Tetragonal RhCo5Al6 from first principles

The starting structure is that of CoAl (Pm-3m), with 1/6 of the Co replaced by Rh in one ordered arrangement.

Method
We optimised the atoms and lattice with plane-wave PBEsol in VASP, keeping the symmetry. For comparison we relaxed it with the machine-learned potential MACE-MPA-0.

Computing times, on virtual CPUs of a shared server
Method | k-points | Work | Runs | Total CPU time
PBEsol (VASP) | 12×12×2 | 5 cells of 12 atoms, relaxed | 29 | 98 min
r2SCAN (VASP) | 12×12×2 | 5 cells of 12 atoms, relaxed | 18 | 6.2 h
MACE-MPA-0 | n/a | 5 cells of 12 atoms, relaxed, some with phonons and elastic constants | 195 | 2.1 min
This crystal was computed as one of a series. A total includes any relaxation, mostly from another method's geometry, and further runs for band edges, spin states, other properties or references, whose cells and meshes can differ.

The properties listed below are for a state with no moment on Co.

Structure
The crystal is tetragonal (P4/mmm). Its primitive cell in POSCAR format:
RhCo5Al6
1.0
2.854 0 0
0 2.854 0
0 0 17.0626
Al Co Rh
6 5 1
Direct
0 0 0.582
0 0 0.7459
0 0 0.9091
0 0 0.0909
0 0 0.2541
0 0 0.418
0.5 0.5 0.6641
0.5 0.5 0.8281
0.5 0.5 0.1719
0.5 0.5 0.3359
0.5 0.5 0.5
0.5 0.5 0

Properties
Method | Formation energy (eV/atom) | Volume per atom (Å³) | Bulk modulus (GPa)
PBEsol | −0.699 | 11.58 | n/a
MACE-MPA-0 | −0.680 | 11.92 | 191

It has no band gap in PBEsol, and the states at the Fermi level are mainly Co d.

Stability
At 0 K, MACE-MPA-0 finds no imaginary vibration in a supercell of 48 atoms.